Relaxed structures: ZnGeO3

In ZnGeO3, one Ge atom in 8 was replaced by Fe or Nb. All runs used one cell of 40 atoms, in which the atoms and the lattice relaxed.

ZnGeO3 (R3c), relaxed in r2SCAN+rVV10:
{"group": "R3c", "cell": {"a": 5.007, "c": 13.001}, "sites": [["Ge", "6a", 0, 0, 0.2766], ["O", "18b", 0.0116, 0.3875, 0.0368], ["Zn", "6a", 0, 0, 0.0009]]}

ZnGeO3 (R3c), relaxed in HSEsol:
{"group": "R3c", "cell": {"a": 4.973, "c": 12.943}, "sites": [["Ge", "6a", 0, 0, 0.2768], ["O", "18b", 0.0116, 0.3881, 0.037], ["Zn", "6a", 0, 0, 0.0001]]}

Fe substituting for Ge in ZnGeO3 (R3c), 1 in 8, spin-polarized, relaxed in r2SCAN:
{"group": "R3", "cell": {"a": 10.04, "c": 13.105}, "sites": [["Fe", "3a", 0, 0, 0.225], ["Ge", "3a", 0, 0, 0.7232], ["Ge", "9b", 0.1663, 0.8328, 0.5566], ["Ge", "9b", 0.1667, 0.8331, 0.0568], ["O", "9b", 0.0047, 0.6921, 0.4641], ["O", "9b", 0.0054, 0.8125, 0.9626], ["O", "9b", 0.0067, 0.3133, 0.961], ["O", "9b", 0.0073, 0.1939, 0.4621], ["O", "9b", 0.0209, 0.1636, 0.1271], ["O", "9b", 0.0213, 0.8605, 0.6293], ["O", "9b", 0.173, 0.0278, 0.7952], ["O", "9b", 0.175, 0.1476, 0.2984], ["Zn", "3a", 0, 0, 0.0046], ["Zn", "3a", 0, 0, 0.4998], ["Zn", "9b", 0.0001, 0.4991, 0.5005], ["Zn", "9b", 0.1668, 0.3343, 0.3342]]}

Fe substituting for Ge in ZnGeO3 (R3c), 1 in 8, spin-polarized, relaxed in PBEsol:
{"group": "R3", "cell": {"a": 10.058, "c": 13.125}, "sites": [["Fe", "3a", 0, 0, 0.2257], ["Ge", "3a", 0, 0, 0.7235], ["Ge", "9b", 0.0001, 0.5, 0.7239], ["Ge", "9b", 0.1664, 0.8326, 0.557], ["O", "9b", 0.0054, 0.6913, 0.4636], ["O", "9b", 0.0065, 0.8141, 0.9622], ["O", "9b", 0.0075, 0.3147, 0.9606], ["O", "9b", 0.0079, 0.1933, 0.4617], ["O", "9b", 0.0197, 0.8595, 0.6288], ["O", "9b", 0.0201, 0.1623, 0.1276], ["O", "9b", 0.1737, 0.147, 0.298], ["O", "9b", 0.1739, 0.027, 0.7947], ["Zn", "3a", 0, 0, 0.006], ["Zn", "3a", 0, 0, 0.5003], ["Zn", "9b", 0.1656, 0.3338, 0.8343], ["Zn", "9b", 0.1666, 0.3337, 0.3347]]}

Fe substituting for Ge in ZnGeO3 (R3c), 1 in 8, spin-polarized, relaxed in r2SCAN+rVV10:
{"group": "R3", "cell": {"a": 10.022, "c": 13.05}, "sites": [["Fe", "3a", 0, 0, 0.2248], ["Ge", "3a", 0, 0, 0.7233], ["Ge", "9b", 0.1664, 0.8329, 0.5567], ["Ge", "9b", 0.1667, 0.8331, 0.0569], ["O", "9b", 0.0047, 0.6922, 0.4642], ["O", "9b", 0.0054, 0.8125, 0.9628], ["O", "9b", 0.0067, 0.3132, 0.9613], ["O", "9b", 0.0071, 0.1938, 0.4623], ["O", "9b", 0.0209, 0.1634, 0.1274], ["O", "9b", 0.0214, 0.8605, 0.6296], ["O", "9b", 0.173, 0.0277, 0.7954], ["O", "9b", 0.1748, 0.1475, 0.2985], ["Zn", "3a", 0, 0, 0.0039], ["Zn", "3a", 0, 0, 0.4992], ["Zn", "9b", 0.0001, 0.4992, 0.5], ["Zn", "9b", 0.1668, 0.3342, 0.3335]]}

Fe substituting for Ge in ZnGeO3 (R3c), 1 in 8, spin-polarized, relaxed in HSEsol:
{"group": "R3", "cell": {"a": 9.959, "c": 12.993}, "sites": [["Fe", "3a", 0, 0, 0.2238], ["Ge", "3a", 0, 0, 0.7231], ["Ge", "9b", 0, 0.5004, 0.2232], ["Ge", "9b", 0.1667, 0.8327, 0.0567], ["O", "9b", 0.0049, 0.6928, 0.4641], ["O", "9b", 0.0053, 0.812, 0.9627], ["O", "9b", 0.0064, 0.3127, 0.9613], ["O", "9b", 0.0069, 0.1941, 0.4623], ["O", "9b", 0.0211, 0.1635, 0.1271], ["O", "9b", 0.0218, 0.861, 0.6295], ["O", "9b", 0.173, 0.0281, 0.7955], ["O", "9b", 0.1754, 0.1477, 0.2982], ["Zn", "3a", 0, 0, 0.0033], ["Zn", "3a", 0, 0, 0.5], ["Zn", "9b", 0.0005, 0.4995, 0.5008], ["Zn", "9b", 0.1667, 0.3345, 0.3343]]}

Nb substituting for Ge in ZnGeO3 (R3c), 1 in 8, spin-polarized, relaxed in r2SCAN:
{"group": "R3", "cell": {"a": 10.092, "c": 13.253}, "sites": [["Ge", "3a", 0, 0, 0.7218], ["Ge", "9b", 0.0015, 0.5015, 0.2237], ["Ge", "9b", 0.1657, 0.8316, 0.0572], ["Nb", "3a", 0, 0, 0.2222], ["O", "9b", 0.0025, 0.6891, 0.4672], ["O", "9b", 0.0033, 0.8121, 0.9627], ["O", "9b", 0.0085, 0.3146, 0.9581], ["O", "9b", 0.0085, 0.1943, 0.4619], ["O", "9b", 0.0196, 0.1671, 0.1246], ["O", "9b", 0.0217, 0.8612, 0.6297], ["O", "9b", 0.1729, 0.03, 0.7943], ["O", "9b", 0.1781, 0.1521, 0.3038], ["Zn", "3a", 0, 0, 0.4999], ["Zn", "3a", 0, 0, 0.9918], ["Zn", "9b", 0.0062, 0.5011, 0.5003], ["Zn", "9b", 0.1665, 0.3378, 0.3369]]}

Nb substituting for Ge in ZnGeO3 (R3c), 1 in 8, spin-polarized, relaxed in PBEsol:
{"group": "R3", "cell": {"a": 10.128, "c": 13.308}, "sites": [["Ge", "3a", 0, 0, 0.7222], ["Ge", "9b", 0, 0.5006, 0.724], ["Ge", "9b", 0.0016, 0.5013, 0.2243], ["Nb", "3a", 0, 0, 0.2226], ["O", "9b", 0.0034, 0.6886, 0.465], ["O", "9b", 0.0061, 0.8143, 0.9623], ["O", "9b", 0.0078, 0.1928, 0.4613], ["O", "9b", 0.0099, 0.3162, 0.959], ["O", "9b", 0.0179, 0.1646, 0.1264], ["O", "9b", 0.0195, 0.8595, 0.629], ["O", "9b", 0.174, 0.0294, 0.7945], ["O", "9b", 0.1745, 0.1504, 0.3014], ["Zn", "3a", 0, 0, 0.5013], ["Zn", "3a", 0, 0, 0.9915], ["Zn", "9b", 0.0069, 0.5019, 0.5004], ["Zn", "9b", 0.1666, 0.3375, 0.3388]]}

Nb substituting for Ge in ZnGeO3 (R3c), 1 in 8, spin-polarized, relaxed in r2SCAN+rVV10:
{"group": "R3", "cell": {"a": 10.073, "c": 13.203}, "sites": [["Ge", "3a", 0, 0, 0.7219], ["Ge", "9b", 0.0015, 0.5014, 0.2236], ["Ge", "9b", 0.1657, 0.8318, 0.0571], ["Nb", "3a", 0, 0, 0.2221], ["O", "9b", 0.0023, 0.6891, 0.4674], ["O", "9b", 0.0034, 0.8121, 0.963], ["O", "9b", 0.0085, 0.1942, 0.462], ["O", "9b", 0.0086, 0.3147, 0.9583], ["O", "9b", 0.0192, 0.167, 0.1246], ["O", "9b", 0.0218, 0.8612, 0.63], ["O", "9b", 0.173, 0.0301, 0.7945], ["O", "9b", 0.1781, 0.1523, 0.3039], ["Zn", "3a", 0, 0, 0.4994], ["Zn", "3a", 0, 0, 0.9913], ["Zn", "9b", 0.0062, 0.5012, 0.4999], ["Zn", "9b", 0.1666, 0.3378, 0.3363]]}
